Orthorhombic VOS from first principles

VOS was built from VOSe (Cmmm; itself made from VO2 by substitution) by replacing Se by S.

The geometry is from PBEsol (VASP, 520 eV cutoff) under symmetry constraints.

Computing times, on virtual CPUs of a shared server
Method | k-points | One run
PBEsol (VASP) | 7×7×12 | 2.6 min on 4 CPUs
One run is the wall time to compute the 6-atom cell from scratch, at fixed geometry with those k-points, plus any analysis of its bands, orbitals and charges, which differs between methods.

A machine-learned potential finds that this structure, once disturbed, distorts and gains at least 80 meV per atom. The density of states is a broadened average over interpolated bands, and can be 20% or more from the value at the Fermi level itself. The formation energy's elemental references include the S8 molecule. The spins were started parallel, and another order may lie lower.

{"space_group": "Cmmm (No. 65)", "abc_angstrom": [6.428, 8.3, 2.88], "angles": [90, 90, 90], "sites": [["O", "4h", 0.1982, 0, 0.5], ["V", "2a", 0, 0, 0], ["V", "2c", 0, 0.5, 0.5], ["S", "4i", 0, 0.2859, 0]]}

Property | PBEsol
Formation energy (eV/atom) | −1.571
Spin moment per atom (μB) | 0.31
Volume per atom (Å³) | 12.81
Density of states at E_F (states/eV per atom) | 0.54

It has no band gap in PBEsol, and the states at the Fermi level are mainly V d. The machine-learned potential PET-OMat-S has no result, as it relaxes the parent to another structure.